Computed properties of YLuBi2O8 (P-1)

YLuBi2O8 was built from LuBiO4 (C2/c) by making a 2 + 2 superlattice of Lu and Y (001) planes (on the ordered crystal's own axes).

How was it computed?
Our DFT code relaxed the cell in HSE06, with our DFT code's soft PAW datasets, plane waves to 420 eV, Gaussian smearing of 0.02 eV. That geometry also served for the hybrid DD-RSH-CAM+SOC (our DFT code). A copy was also relaxed with r2SCAN (our DFT code).

Computing times, on virtual CPUs of a shared AMD EPYC server
Method | k-points | One run
HSE06 (our DFT code) | 4×4×3 | 3.1 min on 4 CPUs
r2SCAN (our DFT code) | 4×4×3 | 2.7 min on 1 CPU
r2SCAN+rVV10 (VASP) | 4×4×3 | not given
DD-RSH-CAM+SOC (our DFT code) | 2×2×2 | 7.8 min on 4 CPUs
One run is the wall time to compute the 24-atom cell from scratch, at fixed geometry with those k-points, plus any analysis of its bands, orbitals and charges, which differs between methods. One run of DD-RSH-CAM+SOC (our DFT code) leaves out the run for its permittivity.

DD-RSH-CAM is a range-separated dielectric-dependent hybrid on PBE, with full exact exchange at short range and a share 1/ε∞ at long range. Its range is here the published mean, and isn't fitted. By the cell's electronic permittivity in r2SCAN, 1/ε∞ is 18.8%. A review of the runs doubts the band gap, harmonic-mean electron mass and harmonic-mean hole mass from HSE06 (our DFT code), as the cell may not be fully relaxed. A review of the runs doubts the band gap from r2SCAN+rVV10 (VASP) and DD-RSH-CAM+SOC (our DFT code), as the result may owe much to the strain of another method's geometry.

What does the calculation predict?
Property | HSE06 | r2SCAN | DD-RSH-CAM+SOC
Band gap (eV) | 2.36 | 1.09 | 3.42
Formation energy (eV/atom) | −1.999 | −2.194 | n/a
Volume per atom (Å³) | 12.89 | 12.95 | n/a
Harmonic-mean electron mass (m_e) | 0.352 | 0.323 | n/a
Harmonic-mean hole mass (m_e) | 3.82 | 3.23 | n/a

In HSE06 the gap is indirect.

What is known of its stability?
At 0 K, PBEsol in our DFT code finds no imaginary vibration at the zone centre.

Where are the atoms?
Triclinic, P-1 (No. 2), with a = 6.602 Å, b = 6.603 Å, c = 7.762 Å, α = 91.1°, β = 91.1°, γ = 113.9°
O 2i (0.126, 0.691, 0.588), 2i (0.622, 0.190, 0.082), 2i (0.559, 0.124, 0.667), 2i (0.060, 0.629, 0.163), 2i (0.354, 0.410, 0.637), 2i (0.142, 0.083, 0.866), 2i (0.163, 0.103, 0.385), 2i (0.337, 0.392, 0.114)
Y 2i (0.241, 0.510, 0.375)
Lu 2i (0.260, 0.991, 0.125)
Bi 2i (0.230, 0.019, 0.627), 2i (0.732, 0.518, 0.124)

Y has 8 O at 2.27 to 2.53 Å; Lu has 8 O at 2.24 to 2.50 Å; Bi has 6 O at 2.01 to 2.41 Å.